Relaxed structures: Cd5SSe4

Films of Cd5SSe4 with (100) faces were cut to different thicknesses. Each has the bulk's composition, and bare surfaces. Indices refer to the conventional cell of the ordered crystal (I-4). On the cubic axes of the simpler crystal in which S and Se aren't told apart, (100) is of the type {310}. The in-plane lattice was held at the bulk's, and all atoms relaxed.

Cd5SSe4 (I-4), relaxed in HSE06:
{"group": "I-4", "cell": {"a": 9.63, "c": 6.092}, "sites": [["Cd", "2d", 0, 0.5, 0.75], ["Cd", "8g", 0.0969, 0.8051, 0.2408], ["S", "2a", 0, 0, 0], ["Se", "8g", 0.1005, 0.2978, 0.4998]]}

The (100) surface of Cd5SSe4 (I-4), 4.8 Å film, relaxed in HSE06:
10
Lattice="9.6302 0 0 0 6.0922 0 0 0 16.8572" pbc="T T F"
Se 8.301 2.667 6.425
Se 2.058 0.178 7.204
Cd 6.361 1.646 7.9
Cd 7.483 4.458 7.972
Cd 0 1.454 8.429
S 4.815 3.496 8.429
Cd 2.147 4.458 8.885
Cd 3.269 1.646 8.957
Se 7.572 0.178 9.653
Se 1.329 2.667 10.432

The (100) surface of Cd5SSe4 (I-4), 4.8 Å film, relaxed in PBEsol:
10
Lattice="9.5315 0 0 0 6.0298 0 0 0 16.8572" pbc="T T F"
Se 8.138 2.586 6.475
Se 1.967 0.123 7.113
Cd 7.397 4.439 7.968
Cd 6.295 1.657 8.139
Cd 0 1.431 8.429
S 4.766 3.571 8.429
Cd 3.237 1.657 8.718
Cd 2.135 4.439 8.889
Se 7.565 0.123 9.744
Se 1.393 2.586 10.382

The (100) surface of Cd5SSe4 (I-4), 4.8 Å film, relaxed in r2SCAN:
10
Lattice="9.615 0 0 0 6.0821 0 0 0 16.8572" pbc="T T F"
Se 8.265 2.65 6.438
Se 2.032 0.162 7.159
Cd 6.348 1.646 7.979
Cd 7.471 4.455 7.985
Cd 0 1.448 8.429
S 4.808 3.533 8.429
Cd 3.267 1.646 8.878
Cd 2.144 4.455 8.873
Se 7.583 0.162 9.698
Se 1.35 2.65 10.419

The (100) surface of Cd5SSe4 (I-4), 9.5 Å film, relaxed in HSE06:
20
Lattice="9.6302 0 0 0 6.0922 0 0 0 21.6234" pbc="T T F"
Se 8.625 2.965 6.1
Se 1.913 5.935 7.213
Cd 3.472 1.673 7.644
Cd 7.138 4.133 7.678
Cd 9.509 1.471 7.952
S 4.868 3.281 8.675
Se 7.6 0.069 9.287
Cd 2.793 4.786 9.436
Se 0.945 3.027 10.157
Cd 5.735 1.599 10.482
Cd 8.711 4.645 11.141
Se 3.87 6.073 11.466
Cd 2.022 1.74 12.187
Se 6.846 3.115 12.336
S 9.577 0.235 12.949
Cd 4.936 4.517 13.671
Cd 7.307 1.087 13.945
Cd 1.343 4.719 13.979
Se 2.902 2.889 14.411
Se 5.821 6.011 15.523

The (100) surface of Cd5SSe4 (I-4), 9.5 Å film, relaxed in PBEsol:
20
Lattice="9.5315 0 0 0 6.0298 0 0 0 21.6234" pbc="T T F"
Se 8.815 3.181 6.284
Se 1.817 5.816 7.207
Cd 3.368 1.6 7.755
Cd 7.036 4.009 7.763
Cd 9.41 1.444 8.032
S 4.804 3.23 8.705
Se 7.484 0.089 9.29
Cd 2.723 4.726 9.411
Se 0.947 2.951 10.19
Cd 5.661 1.595 10.527
Cd 8.636 4.61 11.096
Se 3.819 5.966 11.433
Cd 2.042 1.711 12.212
Se 6.814 3.104 12.333
S 9.493 0.215 12.919
Cd 4.887 4.459 13.592
Cd 7.261 0.994 13.86
Cd 1.397 4.615 13.869
Se 2.949 2.801 14.416
Se 5.483 0.166 15.34

The (100) surface of Cd5SSe4 (I-4), 9.5 Å film, relaxed in r2SCAN:
20
Lattice="9.615 0 0 0 6.0821 0 0 0 21.6234" pbc="T T F"
Se 8.699 3.036 6.133
Se 1.893 5.905 7.205
Cd 3.426 1.661 7.715
Cd 7.121 4.089 7.704
Cd 9.485 1.454 7.957
S 4.858 3.277 8.697
Se 7.563 0.079 9.28
Cd 2.775 4.784 9.432
Se 0.947 3.003 10.151
Cd 5.72 1.601 10.512
Cd 8.703 4.642 11.112
Se 3.86 6.044 11.473
Cd 2.032 1.743 12.191
Se 6.859 3.12 12.344
S 9.565 0.236 12.926
Cd 4.938 4.495 13.666
Cd 7.301 1.048 13.919
Cd 1.382 4.702 13.908
Se 2.915 2.864 14.418
Se 5.723 6.077 15.49

The (100) surface of Cd5SSe4 (I-4), 14.3 Å film, relaxed in HSE06:
30
Lattice="9.6302 0 0 0 6.0922 0 0 0 26.3896" pbc="T T F"
Se 8.567 2.896 6.08
Se 1.9 5.912 7.173
Cd 3.503 1.615 7.602
Cd 7.207 4.163 7.692
Cd 9.532 1.484 7.957
S 4.875 3.266 8.604
Se 7.68 0.042 9.343
Cd 2.751 4.676 9.362
Se 0.887 2.985 10.171
Cd 5.794 1.603 10.391
Se 3.816 0.072 11.279
Cd 8.755 4.661 11.279
Cd 1.804 1.556 12.202
Se 6.816 3.117 12.289
S 0 0.026 13.195
Cd 4.815 4.601 13.195
Se 2.814 3.117 14.101
Cd 7.826 1.556 14.188
Se 5.814 0.072 15.111
Cd 0.876 4.661 15.111
Cd 3.836 1.603 15.998
Se 8.743 2.985 16.219
Se 1.95 0.042 17.047
Cd 6.879 4.676 17.028
S 4.755 3.266 17.785
Cd 0.098 1.484 18.433
Cd 2.423 4.163 18.697
Cd 6.128 1.615 18.787
Se 7.73 5.912 19.216
Se 1.063 2.896 20.31

The (100) surface of Cd5SSe4 (I-4), 14.3 Å film, relaxed in PBEsol:
30
Lattice="9.5315 0 0 0 6.0298 0 0 0 26.3896" pbc="T T F"
Se 8.748 3.089 6.23
Se 1.817 5.789 7.217
Cd 3.394 1.558 7.734
Cd 7.108 4.054 7.781
Cd 9.434 1.455 8.038
S 4.814 3.232 8.637
Se 7.579 0.053 9.368
Cd 2.696 4.616 9.398
Se 0.876 2.92 10.219
Cd 5.715 1.592 10.42
Se 3.765 0.062 11.295
Cd 8.675 4.621 11.273
Cd 1.786 1.532 12.246
Se 6.749 3.097 12.284
S 0 0.005 13.195
Cd 4.766 4.553 13.195
Cd 7.745 1.532 14.144
Se 2.783 3.097 14.106
Se 5.767 0.062 15.094
Cd 0.857 4.621 15.116
Cd 3.817 1.592 15.97
Se 8.655 2.92 16.171
Se 1.953 0.053 17.021
Cd 6.836 4.616 16.992
S 4.717 3.232 17.753
Cd 0.097 1.455 18.351
Cd 2.424 4.054 18.609
Cd 6.137 1.558 18.656
Se 7.715 5.789 19.173
Se 0.783 3.089 20.159

The (100) surface of Cd5SSe4 (I-4), 14.3 Å film, relaxed in r2SCAN:
30
Lattice="9.615 0 0 0 6.0821 0 0 0 26.3896" pbc="T T F"
Se 8.602 2.927 6.091
Se 1.888 5.882 7.178
Cd 3.472 1.6 7.676
Cd 7.21 4.14 7.718
Cd 9.518 1.472 7.959
S 4.871 3.272 8.617
Se 7.663 0.051 9.349
Cd 2.738 4.663 9.371
Se 0.88 2.963 10.169
Cd 5.784 1.611 10.404
Se 3.807 0.076 11.281
Cd 8.748 4.654 11.271
Cd 1.795 1.552 12.208
Se 6.811 3.121 12.296
S 0 0.018 13.195
Cd 4.808 4.6 13.195
Se 2.804 3.121 14.093
Cd 7.82 1.552 14.181
Se 5.808 0.076 15.108
Cd 0.867 4.654 15.118
Cd 3.831 1.611 15.986
Se 8.735 2.963 16.221
Se 1.952 0.051 17.04
Cd 6.877 4.663 17.018
S 4.744 3.272 17.773
Cd 0.097 1.472 18.431
Cd 6.143 1.6 18.714
Cd 2.405 4.14 18.671
Se 7.727 5.882 19.212
Se 1.014 2.927 20.299

The (100) surface of Cd5SSe4 (I-4), 19.1 Å film, relaxed in HSE06:
40
Lattice="9.6302 0 0 0 6.0922 0 0 0 31.1559" pbc="T T F"
Se 8.58 2.886 6.065
Se 1.891 5.898 7.144
Cd 3.491 1.606 7.565
Cd 7.207 4.152 7.67
Cd 9.529 1.468 7.947
S 4.867 3.257 8.564
Se 7.677 0.025 9.327
Cd 2.746 4.668 9.331
Se 0.896 2.972 10.159
Cd 5.783 1.595 10.351
Se 3.809 0.065 11.247
Cd 8.756 4.637 11.26
Cd 1.822 1.565 12.202
Se 6.802 3.099 12.255
S 0.01 0.022 13.161
Cd 4.808 4.6 13.162
Cd 7.771 1.475 14.127
Se 2.856 3.088 14.125
Se 5.77 0.034 15.11
Cd 0.941 4.672 15.057
Se 8.676 3.08 16.046
Cd 3.874 1.626 16.098
Se 1.959 0.041 17.031
Cd 6.674 4.521 17.029
Cd 0.007 1.554 17.993
S 4.805 3.068 17.995
Se 7.643 0.052 18.901
Cd 2.993 4.611 18.954
Cd 5.69 1.591 19.896
Se 1.007 3.111 19.908
Cd 8.662 4.641 20.805
Se 3.919 6.018 20.997
Cd 2.069 1.622 21.825
Se 6.768 3.071 21.829
S 9.578 0.211 22.592
Cd 4.916 4.514 23.209
Cd 7.238 1.106 23.486
Cd 1.324 4.652 23.591
Se 2.924 2.852 24.012
Se 5.865 5.932 25.091

The (100) surface of Cd5SSe4 (I-4), 19.1 Å film, relaxed in PBEsol:
40
Lattice="9.5315 0 0 0 6.0298 0 0 0 31.1559" pbc="T T F"
Se 8.796 3.097 6.254
Se 1.819 5.777 7.207
Cd 3.395 1.55 7.719
Cd 7.116 4.034 7.782
Cd 9.444 1.438 8.056
S 4.821 3.221 8.624
Se 7.582 0.037 9.37
Cd 2.701 4.609 9.385
Se 0.894 2.912 10.23
Cd 5.717 1.584 10.412
Se 3.764 0.053 11.284
Cd 8.677 4.6 11.275
Cd 1.812 1.542 12.264
Se 6.748 3.075 12.285
S 0.006 0.014 13.177
Cd 4.765 4.549 13.181
Cd 7.695 1.455 14.138
Se 2.836 3.056 14.152
Se 5.712 0.03 15.114
Cd 0.923 4.62 15.053
Se 8.585 3.045 16.042
Cd 3.843 1.605 16.103
Se 1.929 0.041 17.004
Cd 6.602 4.47 17.018
Cd 0.001 1.534 17.975
S 4.759 3.028 17.979
Se 7.549 0.061 18.871
Cd 2.954 4.557 18.892
Cd 5.62 1.585 19.881
Se 1.001 3.068 19.872
Cd 8.58 4.599 20.744
Se 3.872 5.927 20.926
Cd 2.065 1.594 21.771
Se 6.716 3.052 21.786
S 9.477 0.206 22.532
Cd 4.853 4.453 23.1
Cd 7.181 1.019 23.374
Cd 1.37 4.565 23.437
Se 2.947 2.762 23.949
Se 5.502 0.082 24.902

The (100) surface of Cd5SSe4 (I-4), 19.1 Å film, relaxed in r2SCAN:
40
Lattice="9.615 0 0 0 6.0821 0 0 0 31.1559" pbc="T T F"
Se 8.617 2.919 6.084
Se 1.878 5.87 7.15
Cd 3.461 1.591 7.641
Cd 7.21 4.128 7.701
Cd 9.515 1.456 7.956
S 4.864 3.262 8.579
Se 7.66 0.033 9.339
Cd 2.732 4.656 9.341
Se 0.89 2.951 10.162
Cd 5.773 1.603 10.366
Se 3.798 0.068 11.251
Cd 8.748 4.631 11.259
Cd 1.816 1.565 12.214
Se 6.8 3.098 12.266
S 0.01 0.018 13.164
Cd 4.802 4.595 13.159
Cd 7.761 1.468 14.133
Se 2.853 3.087 14.126
Se 5.758 0.033 15.11
Cd 0.939 4.667 15.061
Se 8.664 3.074 16.046
Cd 3.869 1.626 16.095
Se 1.955 0.045 17.029
Cd 6.662 4.509 17.023
Cd 0.006 1.554 17.997
S 4.797 3.059 17.992
Se 7.623 0.057 18.889
Cd 2.992 4.606 18.942
Cd 5.674 1.59 19.897
Se 1.01 3.109 19.905
Cd 8.65 4.644 20.79
Se 3.917 5.992 20.994
Cd 2.075 1.615 21.815
Se 6.763 3.074 21.817
S 9.559 0.221 22.576
Cd 4.908 4.497 23.2
Cd 7.213 1.087 23.455
Cd 1.347 4.632 23.515
Se 2.929 2.829 24.006
Se 5.805 5.96 25.072
